Relaxed structures from a DFT study of GaN (P63mc) with Te on 2.78% of the N sites (1.2×10²¹ cm⁻³); periodic array of neutral dopants, at the undoped r2SCAN lattice

They can include metastable forms, forms that only their symmetry keeps from distorting, and reference structures, such as a clean host or a free molecule. Many lattices were held, and may come from another functional.

A doped cell (36 Ga, 35 N and 1 Te atoms), relaxed in r2SCAN on the undoped crystal's lattice:
72
Lattice="4.7758 -8.2719 0 -4.7758 -8.2719 0 0 0 -10.3689" pbc="T T T"
Ga 0 -3.676 -10.348
Te 0 -14.706 -8.504
N -1.627 -11.902 -8.426
N 1.627 -11.901 -8.427
N -3.161 -9.245 -8.426
N 0 -9.191 -8.418
N 3.161 -9.245 -8.427
N -1.534 -6.427 -8.426
N 1.534 -6.427 -8.427
N 0 -3.677 -8.405
Ga -1.589 -10.109 -7.777
Ga 1.589 -10.108 -7.777
Ga -0.001 -7.356 -7.777
Ga -1.587 -4.592 -7.774
Ga 1.587 -4.593 -7.775
Ga 0 -1.844 -7.775
Ga 0 -12.473 -7.601
Ga -2.843 -7.55 -7.6
Ga 2.842 -7.55 -7.601
N -1.589 -10.108 -5.825
N 1.589 -10.108 -5.826
N 0 -7.356 -5.825
N -1.59 -4.594 -5.827
N 1.59 -4.594 -5.827
N 0 -1.841 -5.827
N 0 -12.815 -5.716
N -3.139 -7.379 -5.715
N 3.139 -7.379 -5.716
Ga 0 -14.706 -5.196
Ga 0 -9.191 -5.176
Ga 0 -3.677 -5.179
Ga -1.632 -11.927 -5.15
Ga 1.632 -11.926 -5.15
Ga -3.185 -9.237 -5.149
Ga 3.185 -9.237 -5.15
Ga -1.553 -6.41 -5.149
Ga 1.553 -6.41 -5.149
N 0 -14.706 -3.216
N -1.626 -11.932 -3.227
N 1.626 -11.932 -3.227
N -3.186 -9.229 -3.227
N 0 -9.191 -3.228
N 3.186 -9.229 -3.227
N -1.561 -6.413 -3.227
N 1.56 -6.413 -3.227
N 0 -3.677 -3.225
Ga 0 -12.806 -2.694
Ga -3.13 -7.384 -2.694
Ga 3.13 -7.384 -2.694
Ga -1.587 -10.108 -2.574
Ga 1.587 -10.107 -2.574
Ga 0 -7.358 -2.574
Ga -1.581 -4.589 -2.567
Ga 1.581 -4.59 -2.567
Ga 0 -1.851 -2.567
N 0 -12.797 -0.757
N -3.122 -7.388 -0.757
N 3.123 -7.388 -0.757
Ga 0.001 -14.706 -0.579
N -1.589 -10.108 -0.636
N 1.589 -10.108 -0.636
N 0 -7.356 -0.636
N -1.593 -4.596 -0.62
N 1.593 -4.596 -0.62
N 0 -1.837 -0.62
Ga -1.585 -11.945 -0.015
Ga 1.586 -11.945 -0.016
Ga -3.178 -9.187 -0.015
Ga 0 -9.191 -0.003
Ga 3.178 -9.187 -0.016
Ga -1.592 -6.441 -0.015
Ga 1.593 -6.441 -0.015
